Relaxed structures: SnGe5Te6

In SnGe5Te6, one Ge atom in 15 (site 4 of 5) was replaced by Al or In. All runs used one cell of 36 atoms, in which the atoms and the lattice relaxed.

SnGe5Te6 (Cm), relaxed in r2SCAN (VASP):
{"group": "Cm", "cell": {"a": 7.849, "b": 4.234, "c": 20.917, "beta": 92.57}, "sites": [["Ge", "2a", 0.0099, 0, 0.4917], ["Ge", "2a", 0.0157, 0, 0.0024], ["Ge", "2a", 0.1828, 0.5, 0.1656], ["Ge", "2a", 0.3437, 0, 0.8395], ["Ge", "2a", 0.3486, 0, 0.3288], ["Sn", "2a", 0.1594, 0.5, 0.6657], ["Te", "2a", 0.1291, 0.5, 0.4164], ["Te", "2a", 0.1291, 0.5, 0.9259], ["Te", "2a", 0.2928, 0, 0.5797], ["Te", "2a", 0.2977, 0, 0.0895], ["Te", "2a", 0.4591, 0.5, 0.763], ["Te", "2a", 0.4641, 0.5, 0.2529]]}

SnGe5Te6 (Cm), relaxed in PBEsol (GPAW):
{"group": "Cm", "cell": {"a": 7.449, "b": 4.204, "c": 20.647, "beta": 90.92}, "sites": [["Ge", "2a", 0.0054, 0, 0.0034], ["Ge", "2a", 0.1727, 0.5, 0.1665], ["Ge", "2a", 0.3336, 0, 0.8406], ["Ge", "2a", 0.3381, 0, 0.3295], ["Ge", "2a", 0.4996, 0.5, 0.492], ["Sn", "2a", 0.1579, 0.5, 0.6662], ["Te", "2a", 0.1373, 0.5, 0.9257], ["Te", "2a", 0.1374, 0.5, 0.4152], ["Te", "2a", 0.3033, 0, 0.5773], ["Te", "2a", 0.3052, 0, 0.0889], ["Te", "2a", 0.4698, 0.5, 0.7634], ["Te", "2a", 0.4717, 0.5, 0.2522]]}

Al substituting for Ge (site 4 of 5) in SnGe5Te6 (Cm), 1 in 15, relaxed in r2SCAN (VASP):
36
Lattice="3.9085 -6.3433 0.0067 -3.9085 -6.3433 -0.0067 0.9177 0 -20.8422" pbc="T T T"
Te -0.173 -10.574 -19.299
Te -0.178 -6.343 -19.303
Te -0.173 -2.112 -19.299
Ge 1.987 -10.577 -17.502
Ge 1.971 -6.343 -17.487
Ge 1.987 -2.109 -17.502
Te 0.995 -8.471 -15.885
Te -2.902 -6.343 -15.911
Te 0.995 -4.215 -15.885
Sn -0.661 -10.584 -13.857
Sn -0.637 -6.343 -13.891
Sn -0.661 -2.103 -13.857
Te -1.764 -8.452 -12.079
Te -1.764 -4.234 -12.079
Te 2.09 -6.343 -12.015
Ge 0.379 -8.459 -10.267
Ge 0.379 -4.227 -10.267
Ge 4.27 -6.343 -10.212
Te -0.528 -6.343 -8.678
Te -0.681 -10.639 -8.605
Te -0.681 -2.047 -8.605
Al 1.635 -6.343 -6.919
Ge 1.487 -10.58 -6.848
Ge 1.487 -2.107 -6.848
Te 0.604 -8.403 -5.326
Te -3.481 -6.343 -5.296
Te 0.604 -4.284 -5.326
Ge -1.281 -6.343 -3.477
Ge 2.661 -8.448 -3.448
Ge 2.661 -4.239 -3.448
Te -2.245 -8.446 -1.879
Te 1.644 -6.343 -1.866
Te -2.245 -4.24 -1.879
Ge -0.121 -8.458 -0.056
Ge 3.785 -6.343 -0.058
Ge -0.121 -4.229 -0.056

Al substituting for Ge (site 4 of 5) in SnGe5Te6 (Cm), 1 in 15, relaxed in PBEsol (GPAW):
36
Lattice="3.714 -6.2948 0.0574 -3.714 -6.2948 -0.0574 0.601 0 -20.6076" pbc="T T T"
Te -0.474 -10.494 -19.085
Te -0.47 -6.295 -19.092
Te -0.474 -2.096 -19.085
Ge 1.736 -10.493 -17.32
Ge 1.74 -6.295 -17.316
Ge 1.736 -2.096 -17.32
Te -3.036 -6.295 -15.774
Te 0.67 -8.404 -15.713
Te 0.67 -4.186 -15.713
Sn -0.785 -10.5 -13.752
Sn -0.765 -6.295 -13.753
Sn -0.785 -2.09 -13.752
Te -1.911 -8.39 -11.913
Te -1.911 -4.2 -11.913
Te 1.774 -6.295 -11.819
Ge 0.299 -8.391 -10.154
Ge -3.394 -6.295 -10.185
Ge 0.299 -4.198 -10.154
Te -0.806 -10.552 -8.501
Te -0.724 -6.295 -8.55
Te -0.806 -2.037 -8.501
Ge 1.408 -10.487 -6.773
Al 1.489 -6.295 -6.82
Ge 1.408 -2.103 -6.773
Te -3.413 -6.295 -5.268
Te 0.407 -8.345 -5.224
Te 0.407 -4.244 -5.224
Ge -1.184 -6.295 -3.486
Ge 2.542 -8.395 -3.402
Ge 2.542 -4.195 -3.402
Te -2.22 -8.379 -1.871
Te -2.22 -4.211 -1.871
Te 1.488 -6.295 -1.805
Ge -0.037 -8.389 -0.087
Ge -0.037 -4.201 -0.087
Ge 3.679 -6.295 -0.037

In substituting for Ge (site 4 of 5) in SnGe5Te6 (Cm), 1 in 15, relaxed in r2SCAN (VASP):
36
Lattice="3.9298 -6.3716 0.0031 -3.9298 -6.3716 -0.0031 0.9426 0 -20.936" pbc="T T T"
Te -0.158 -10.612 -19.375
Te -0.152 -6.372 -19.38
Te -0.158 -2.131 -19.375
Ge 2.002 -10.623 -17.581
Ge 2.009 -6.372 -17.571
Ge 2.002 -2.12 -17.581
Te 1.019 -8.507 -15.979
Te -2.896 -6.372 -15.99
Te 1.019 -4.236 -15.979
Sn -0.653 -10.643 -13.954
Sn -0.615 -6.372 -13.962
Sn -0.653 -2.1 -13.954
Te -1.762 -8.501 -12.188
Te -1.762 -4.242 -12.188
Te 2.137 -6.372 -12.129
Ge 0.369 -8.457 -10.373
Ge 0.369 -4.287 -10.373
Ge 4.373 -6.372 -10.278
Te -0.685 -6.372 -8.839
Te -0.572 -10.63 -8.716
Te -0.572 -2.113 -8.716
Ge 1.528 -10.631 -6.852
In 1.639 -6.372 -6.936
Ge 1.528 -2.113 -6.852
Te -3.402 -6.372 -5.286
Te 0.531 -8.591 -5.232
Te 0.531 -4.152 -5.232
Ge 2.641 -8.536 -3.423
Ge -1.254 -6.372 -3.427
Ge 2.641 -4.207 -3.423
Te -2.249 -8.46 -1.841
Te 1.632 -6.372 -1.837
Te -2.249 -4.284 -1.841
Ge -0.114 -8.476 -0.033
Ge 3.764 -6.372 -0.036
Ge -0.114 -4.267 -0.033

In substituting for Ge (site 4 of 5) in SnGe5Te6 (Cm), 1 in 15, relaxed in PBEsol (GPAW):
36
Lattice="3.7217 -6.3065 0.0575 -3.7217 -6.3065 -0.0575 0.6026 0 -20.7126" pbc="T T T"
Te -0.479 -10.511 -19.166
Te -0.47 -6.307 -19.178
Te -0.479 -2.102 -19.166
Ge 1.745 -10.511 -17.4
Ge 1.763 -6.307 -17.407
Ge 1.745 -2.102 -17.4
Te -3.057 -6.307 -15.863
Te 0.673 -8.406 -15.807
Te 0.673 -4.207 -15.807
Sn -0.768 -10.51 -13.85
Sn -0.769 -6.307 -13.831
Sn -0.768 -2.103 -13.85
Te -1.921 -8.413 -12.01
Te 1.789 -6.307 -11.978
Te -1.921 -4.2 -12.01
Ge -3.372 -6.307 -10.284
Ge 0.302 -8.394 -10.241
Ge 0.302 -4.219 -10.241
Te -0.863 -6.307 -8.708
Te -0.743 -10.496 -8.636
Te -0.743 -2.117 -8.636
Ge 1.43 -10.513 -6.803
In 1.46 -6.307 -6.833
Ge 1.43 -2.1 -6.803
Te -3.332 -6.307 -5.245
Te 0.324 -8.496 -5.133
Te 0.324 -4.117 -5.133
Ge -1.155 -6.307 -3.452
Ge 2.539 -8.433 -3.388
Ge 2.539 -4.18 -3.388
Te -2.224 -8.395 -1.842
Te 1.473 -6.307 -1.757
Te -2.224 -4.218 -1.842
Ge -0.028 -8.395 -0.074
Ge -0.028 -4.218 -0.074
Ge 3.682 -6.307 0.002
